Crystal record: In4Ga4P7As (Cm)

The starting structure is that of InGaP2 (R3m), with 1/8 of the P replaced by As in one ordered arrangement.

How was it computed?
The geometry is from r2SCAN (our DFT code, 500 eV cutoff) under symmetry constraints. Values from PBEsol (our DFT code) and the machine-learned potential PET-OMAD-S follow a separate relaxation.

Computing times, on virtual CPUs of a shared AMD EPYC server
Method | k-points | One run
r2SCAN (our DFT code) | 7×7×2 | 3.2 min on 1 CPU
r2SCAN (VASP) | 7×7×2 | not given
PBEsol (our DFT code) | 7×7×2 | 2.2 min on 1 CPU
LAK (VASP) | 7×7×2 | not given
mTASK (VASP) | 7×7×2 | not given
HSE06 (VASP) | 3×3×1 | not given
HSE06 (our DFT code) | 3×3×1 | 1.7 min on 1 CPU
PET-OMAD-S | n/a | under 1 s on 1 CPU
One run is the wall time to compute the 16-atom cell from scratch, at fixed geometry with those k-points, plus any analysis of its bands, orbitals and charges, which differs between methods. Semilocal runs correct the energies, forces and stresses of HSE06 (VASP) and HSE06 (our DFT code) for a coarse k-mesh, and a single run's time leaves them out.

The formation energy's elemental references include orthorhombic P. The hardness isn't simulated, but is estimated as 0.151 times the shear modulus, by Teter's empirical rule. In tests on known covalent crystals, that was typically within 20% of the measured hardness, and at times 50% off. It leaves out the hardening of real samples by alloying, dopants and other defects.

What does the calculation predict?
Property | r2SCAN | PBEsol | PET-OMAD-S
Formation energy (eV/atom) | −0.411 | −0.271 | −0.268
Bulk modulus (GPa) | n/a | 72 | 68
Vickers hardness estimate (GPa) | n/a | 5.9 | 5.1
Shear modulus (GPa) | n/a | 39 | 34

The tight-binding model GFN1-xTB has no result, as it failed a test of convergence.

What is known of its stability?
At 0 K, PBEsol finds no imaginary vibration at the zone centre.

Where are the atoms?
The crystal is monoclinic (Cm). Its primitive cell in extended XYZ format, in Å:
16
Lattice="-6.7125 -2.0169 -0.0014 -6.7125 2.0169 -0.0014 2.4288 0 -13.7592" pbc="T T T"
P -7.231 0 -10.762
P -3.775 0 -12.532
P -1.104 0 -7.263
P -8.437 0 -3.844
P -4.979 0 -5.563
P -2.342 0 -0.418
P -12.306 0 -2.169
Ga -4.908 0 -10.395
Ga 1.198 0 -6.808
Ga -6.116 0 -3.423
Ga -0.017 0 -0.026
As -11.076 0 -9.047
In -1.262 0 -12.057
In -8.489 0 -8.596
In -2.455 0 -5.147
In -9.783 0 -1.725